Relaxed structures: K2CaMgAs2

In K2CaMgAs2, one As atom in 8 was replaced by Si, Se or Sn. All runs used one cell of 24 atoms, in which the atoms and the lattice relaxed.

K2CaMgAs2 (P-4m2), relaxed in r2SCAN+rVV10:
{"group": "P-4m2", "cell": {"a": 4.78, "c": 7.709}, "sites": [["As", "2g", 0, 0.5, 0.8021], ["Ca", "1a", 0, 0, 0], ["K", "2g", 0, 0.5, 0.3657], ["Mg", "1b", 0.5, 0.5, 0]]}

Si substituting for As in K2CaMgAs2 (P-4m2), 1 in 8, spin-polarized, relaxed in r2SCAN:
24
Lattice="0 9.5517 0 -9.6561 0 0 4.828 4.7758 7.8201" pbc="T T T"
Mg -7.238 2.388 0.007
Mg -2.418 2.388 0.007
Ca -4.828 4.793 0.04
Ca 0 4.778 0.012
Ca -4.828 9.534 0.04
Ca 0 9.55 0.012
As -7.245 4.765 1.536
As -2.411 4.765 1.536
As -7.245 9.562 1.536
As -2.411 9.562 1.536
K 0 2.388 2.792
K -4.828 7.164 2.842
K -4.828 2.388 2.866
K 0 7.164 2.873
K -2.464 4.774 4.953
K 2.464 4.774 4.953
K -2.464 9.553 4.953
K 2.464 9.553 4.953
Si 0 11.94 6.232
As -4.828 7.164 6.286
As 0 7.164 6.305
As -4.828 11.94 6.297
Mg -2.417 11.94 7.816
Mg 2.417 11.94 7.816

Si substituting for As in K2CaMgAs2 (P-4m2), 1 in 8, spin-polarized, relaxed in PBEsol:
24
Lattice="0 9.4707 0 -9.5695 0 0 4.7848 4.7353 7.7758" pbc="T T T"
Mg -7.177 2.368 0.009
Mg -2.393 2.368 0.009
Ca 0 4.74 0.012
Ca -4.785 4.755 0.038
Ca -4.785 9.451 0.038
Ca 0 9.466 0.012
As -7.18 4.727 1.545
As -2.389 4.727 1.545
As -7.18 9.479 1.545
As -2.389 9.479 1.545
K -4.785 2.368 2.842
K 0 2.368 2.782
K -4.785 7.103 2.822
K 0 7.103 2.849
K -2.438 4.731 4.93
K 2.438 4.731 4.93
K -2.438 9.475 4.93
K 2.438 9.475 4.93
As -4.785 7.103 6.238
As -4.785 11.838 6.242
Si 0 11.838 6.182
As 0 7.103 6.255
Mg -2.388 11.838 7.765
Mg 2.388 11.838 7.765

Si substituting for As in K2CaMgAs2 (P-4m2), 1 in 8, spin-polarized, relaxed in r2SCAN+rVV10:
24
Lattice="0 9.5035 0 -9.6122 0 0 4.8061 4.7517 7.7718" pbc="T T T"
Mg -7.205 2.376 0.008
Mg -2.407 2.376 0.008
Ca -4.806 4.772 0.04
Ca 0 4.755 0.013
Ca -4.806 9.483 0.04
Ca 0 9.5 0.013
As -7.212 4.744 1.539
As -2.4 4.744 1.539
As -7.212 9.511 1.539
As -2.4 9.511 1.539
K 0 2.376 2.773
K -4.806 7.128 2.831
K -4.806 2.376 2.852
K 0 7.128 2.858
K -2.451 4.752 4.918
K 2.451 4.752 4.918
K -2.451 9.503 4.918
K 2.451 9.503 4.918
As -4.806 7.128 6.238
As -4.806 11.879 6.244
Si 0 11.879 6.179
As 0 7.128 6.257
Mg -2.405 11.879 7.767
Mg 2.405 11.879 7.767

Se substituting for As in K2CaMgAs2 (P-4m2), 1 in 8, relaxed in r2SCAN:
24
Lattice="0 9.5826 0 -9.7339 0 0 4.867 4.7913 7.8463" pbc="T T T"
Ca 0 0.034 0.013
Ca 0 4.757 0.013
Mg -7.439 7.187 0.093
Mg -2.295 7.187 0.093
As -7.284 4.805 1.507
As -2.449 4.805 1.507
As -7.284 9.568 1.507
As -2.449 9.568 1.507
K -4.867 2.396 2.845
K 0 2.396 2.847
K -4.867 7.187 2.886
K 0 7.187 2.942
K -2.504 4.803 4.97
K 2.504 4.803 4.97
K -2.504 9.571 4.97
K 2.504 9.571 4.97
Se 0 11.978 6.221
As -4.867 7.187 6.289
As 0 7.187 6.335
As -4.867 11.978 6.337
Mg -2.422 7.187 7.84
Mg 2.422 7.187 7.84
Ca 0 9.621 7.828
Ca 0 14.336 7.828

Se substituting for As in K2CaMgAs2 (P-4m2), 1 in 8, relaxed in PBEsol:
24
Lattice="0 9.5143 0 -9.6256 0 0 4.8128 4.7572 7.7941" pbc="T T T"
Ca 0 0.026 0.011
Ca 0 4.731 0.011
Mg -7.335 7.136 0.071
Mg -2.29 7.136 0.071
As -7.205 4.768 1.519
As -2.421 4.768 1.519
As -7.205 9.503 1.519
As -2.421 9.503 1.519
K -4.813 2.379 2.829
K 0 2.379 2.835
K -4.813 7.136 2.854
K 0 7.136 2.9
K -2.479 4.782 4.937
K 2.479 4.782 4.937
K -2.479 9.489 4.937
K 2.479 9.489 4.937
As -4.813 7.136 6.238
Se 0 11.893 6.216
As 0 7.136 6.265
As -4.813 11.893 6.268
Mg -2.402 7.136 7.785
Mg 2.402 7.136 7.785
Ca 0 9.532 7.784
Ca 0 14.254 7.784

Se substituting for As in K2CaMgAs2 (P-4m2), 1 in 8, relaxed in r2SCAN+rVV10:
24
Lattice="0 9.5291 0 -9.6754 0 0 4.8377 4.7646 7.7949" pbc="T T T"
Ca 0 0.034 0.013
Ca 0 4.73 0.013
Mg -7.389 7.147 0.089
Mg -2.286 7.147 0.089
As -7.241 4.777 1.512
As -2.435 4.777 1.512
As -7.241 9.517 1.512
As -2.435 9.517 1.512
K -4.838 2.382 2.833
K 0 2.382 2.831
K -4.838 7.147 2.872
K 0 7.147 2.92
K -2.485 4.776 4.934
K 2.485 4.776 4.934
K -2.485 9.518 4.934
K 2.485 9.518 4.934
As -4.838 7.147 6.235
Se 0 11.911 6.164
As 0 7.147 6.28
As -4.838 11.911 6.281
Mg -2.407 7.147 7.79
Mg 2.407 7.147 7.79
Ca 0 9.569 7.777
Ca 0 14.254 7.777

Sn substituting for As in K2CaMgAs2 (P-4m2), 1 in 8, spin-polarized, relaxed in r2SCAN:
24
Lattice="0 9.5879 0 -9.7258 0 0 4.8629 4.7939 7.9038" pbc="T T T"
Mg -7.288 2.397 0.015
Mg -2.438 2.397 0.015
Ca 0 4.796 0.02
Mg -7.344 7.191 0.015
Mg -2.382 7.191 0.015
Ca 0 9.586 0.02
Ca -4.863 4.78 0.091
Ca -4.863 9.602 0.091
As -7.305 4.785 1.552
As -2.421 4.785 1.552
As -7.305 9.597 1.552
As -2.421 9.597 1.552
K 0 2.397 2.692
K -4.863 2.397 2.937
K -4.863 7.191 2.861
K 0 7.191 2.93
K -2.509 4.819 5.002
K 2.509 4.819 5.002
K -2.509 9.563 5.002
K 2.509 9.563 5.002
Sn 0 11.985 6.126
As -4.863 7.191 6.376
As 0 7.191 6.408
As -4.863 11.985 6.398

Sn substituting for As in K2CaMgAs2 (P-4m2), 1 in 8, spin-polarized, relaxed in PBEsol:
24
Lattice="0 9.5037 0 -9.6375 0 0 4.8188 4.7518 7.8565" pbc="T T T"
Mg -7.227 2.376 0.015
Mg -2.411 2.376 0.015
Ca 0 4.756 0.019
Mg -7.269 7.128 0.012
Mg -2.369 7.128 0.012
Ca 0 9.499 0.019
Ca -4.819 4.737 0.089
Ca -4.819 9.518 0.089
As -7.239 4.743 1.559
As -2.398 4.743 1.559
As -7.239 9.512 1.559
As -2.398 9.512 1.559
K 0 2.376 2.683
K -4.819 7.128 2.838
K -4.819 2.376 2.912
K 0 7.128 2.903
K -2.486 4.775 4.979
K 2.486 4.775 4.979
K -2.486 9.48 4.979
K 2.486 9.48 4.979
Sn 0 11.88 6.08
As -4.819 7.128 6.324
As 0 7.128 6.349
As -4.819 11.88 6.34

Sn substituting for As in K2CaMgAs2 (P-4m2), 1 in 8, spin-polarized, relaxed in r2SCAN+rVV10:
24
Lattice="0 9.5362 0 -9.6787 0 0 4.8393 4.7681 7.8511" pbc="T T T"
Mg -7.252 2.384 0.014
Mg -2.427 2.384 0.014
Ca 0 4.771 0.02
Mg -7.307 7.152 0.017
Mg -2.372 7.152 0.017
Ca 0 9.533 0.02
Ca -4.839 4.757 0.091
Ca -4.839 9.547 0.091
As -7.271 4.759 1.555
As -2.408 4.759 1.555
As -7.271 9.545 1.555
As -2.408 9.545 1.555
K 0 2.384 2.67
K -4.839 7.152 2.849
K -4.839 2.384 2.921
K 0 7.152 2.915
K -2.498 4.795 4.965
K 2.498 4.795 4.965
K -2.498 9.509 4.965
K 2.498 9.509 4.965
Sn 0 11.92 6.074
As -4.839 7.152 6.321
As -4.839 11.92 6.341
As 0 7.152 6.353
